Relaxed structures: Mg3SSeTe

Hydrostatic pressure was applied to Mg3SSeTe. The atoms and the lattice relaxed at each pressure.

Mg3SSeTe (P3m1), at 0.5 GPa, relaxed in PBE (VASP):
{"group": "P3m1", "cell": {"a": 4.26, "c": 10.51}, "sites": [["Mg", "1a", 0, 0, 0.0256], ["Mg", "1b", "1/3", "2/3", 0.3232], ["Mg", "1c", "2/3", "1/3", 0.6488], ["S", "1b", "1/3", "2/3", 0.0896], ["Se", "1c", "2/3", "1/3", 0.4031], ["Te", "1a", 0, 0, 0.7598]]}

Mg3SSeTe (P3m1), at 1 GPa, relaxed in PBE (VASP):
{"group": "P3m1", "cell": {"a": 4.245, "c": 10.475}, "sites": [["Mg", "1a", 0, 0, 0.0257], ["Mg", "1b", "1/3", "2/3", 0.3231], ["Mg", "1c", "2/3", "1/3", 0.6487], ["S", "1b", "1/3", "2/3", 0.0894], ["Se", "1c", "2/3", "1/3", 0.403], ["Te", "1a", 0, 0, 0.7601]]}

Mg3SSeTe (P3m1), at 2 GPa, relaxed in PBE (VASP):
{"group": "P3m1", "cell": {"a": 4.215, "c": 10.407}, "sites": [["Mg", "1a", 0, 0, 0.0261], ["Mg", "1b", "1/3", "2/3", 0.323], ["Mg", "1c", "2/3", "1/3", 0.6485], ["S", "1b", "1/3", "2/3", 0.0891], ["Se", "1c", "2/3", "1/3", 0.4028], ["Te", "1a", 0, 0, 0.7606]]}
